Magnetic moments of FeCoSi6P6 (P21)

The starting structure is that of CoSi3P3 (P21), with the Co on one of its sites replaced by Fe.

Method
VASP relaxed the atoms and the lattice in PBE, with PBE PAW potentials (Si, P, Fe_pv, Co), a 520 eV cutoff, Gaussian smearing of 0.1 eV and 5×5×2 k-points along the computed cell's own vectors. The spins are collinear and spin–orbit coupling is left out, so no moment has an orbital part. An atom's moment is the part within a sphere round it, so the atoms' moments needn't add up to the cell's. In a test, such moments on V to Ni lay typically 0.2 to 0.4 μB from measured ordered moments. In a test, a search of spin orders like the one below ended with antiparallel spins for three in four known antiferromagnets, and with parallel ones for seven in eight ferromagnets.

Computing times, on virtual CPUs of a shared Intel Xeon server
Method | k-points | Work | Runs | Total CPU time
PBE (VASP) | 5×5×2 | 1 cell of 28 atoms, relaxed | 4 | 3.1 h
A total includes any relaxation, mostly from another method's geometry, and further runs for band edges, spin states, other properties or references, whose cells and meshes can differ.

The PBE formation energy is against the pure elements, each relaxed by the same method, and has no fitted corrections. In a test on known compounds, such values lay typically 0.05 eV per atom from measured enthalpies, and over 0.18 in one case of ten. It doesn't show whether the crystal is stable against other compounds.

Structure
The crystal is monoclinic (P21). Its 28-atom cell in POSCAR format:
FeCoSi6P6
1.0
5.9274 0 0.0028
0 5.7415 0
-0.0205 0 12.8303
Si P Fe Co
12 12 2 2
Direct
0.8271 0.4731 0.3169
0.1729 0.9731 0.6831
0.3741 0.4341 0.2229
0.6259 0.9341 0.7771
0.0792 0.8316 0.9549
0.9208 0.3316 0.0451
0.4749 0.4012 0.6718
0.5251 0.9012 0.3282
0.936 0.5028 0.5722
0.064 0.0028 0.4278
0.362 0.4128 0.9269
0.638 0.9128 0.0731
0.9721 0.0906 0.8279
0.0279 0.5906 0.1721
0.4382 0.0144 0.9281
0.5618 0.5144 0.0719
0.8758 0.1085 0.575
0.1242 0.6085 0.425
0.3463 0.0412 0.1795
0.6537 0.5412 0.8205
0.8683 0.0774 0.2798
0.1317 0.5774 0.7202
0.5853 0.6661 0.5479
0.4147 0.1661 0.4521
0.519 0.0295 0.6122
0.481 0.5295 0.3878
0.0066 0.4637 0.878
0.9934 0.9637 0.122

Spin moments in μB, in the same order of atoms:
PBE: 0.00 0.00 0.00 0.00 0.00 0.00 0.00 0.00 0.01 0.01 0.00 0.00 0.01 0.01 0.00 0.00 0.01 0.01 0.00 0.00 0.01 0.01 0.00 0.00 0.79 0.79 0.05 0.05

Results
Property | Method and value
Net spin moment of the 28-atom cell | PBE gives 1.96 μB
Formation energy | PBE gives −0.280 eV/atom
Volume | PBE gives 15.59 Å³ per atom

In PBE the state given has parallel spins, and no gap or one of under 0.1 eV. Its spins started with sizes of 3 μB on Fe and 2.5 μB on Co. The crystal was first relaxed from a start with parallel spins, and one other pattern of signs was then tried at that geometry. The first state is the one given. The other had antiparallel spins that cancel, and lay 24 meV per atom of Fe above it. An order that wasn't tried may lie lower. The relaxation kept the symmetry of the atoms and their starting spins. Any distortions of under 0.02 Å were then averaged out.